Computed properties of VMo2NiSi2 (Pmma)

This crystal was modelled from VCo2NiSi2 (Pmc21; itself made from VCoSi by substitution) by replacing Co by Mo.

The geometry is from PBE (VASP, 500 eV cutoff) under symmetry constraints. Values from the machine-learned potential SevenNet-0 follow a separate relaxation.

Computing times, on virtual CPUs of a shared server
Method | k-points | One run
PBE (VASP) | 9×5×6 | 2.8 min on 4 CPUs
SevenNet-0 | n/a | under 1 s on 1 CPU
One run is the wall time to compute the 12-atom cell from scratch, at fixed geometry with those k-points, plus any analysis of its bands, orbitals and charges, which differs between methods.

The cell's proportions changed by 55% as it relaxed. A machine-learned potential finds that this structure, once disturbed, distorts and gains at least 29 meV per atom. The density of states is a broadened average over interpolated bands, and can be 20% or more from the value at the Fermi level itself. The properties listed below are for a state with no moment on Ni.

data_VMo2NiSi2
_symmetry_space_group_name_H-M 'Pmma'
_symmetry_Int_Tables_number 51
_cell_length_a 4.934
_cell_length_b 3.7
_cell_length_c 8.88
_cell_angle_alpha 90
_cell_angle_beta 90
_cell_angle_gamma 90
loop_
_atom_site_label
_atom_site_fract_x
_atom_site_fract_y
_atom_site_fract_z
Si1 0.25 0.5 0.3898
Si2 0.75 0 0.0911
V1 0 0 0.5
Mo1 0.25 0.5 0.7041
Mo2 0.25 0 0.2031
Ni1 0 0.5 0

Property | PBE | SevenNet-0
Formation energy (eV/atom) | −0.355 | −0.445
Volume per atom (Å³) | 13.51 | 13.55
Bulk modulus (GPa) | n/a | 202
Density of states within 0.4 eV of E_F (states/eV per atom) | 0.82 | n/a

It has no band gap in PBE, and the states at the Fermi level are mainly Mo d and V d.

At 0 K, SevenNet-0 finds it unstable, with imaginary vibration in a supercell of 48 atoms (down to 37i cm⁻¹).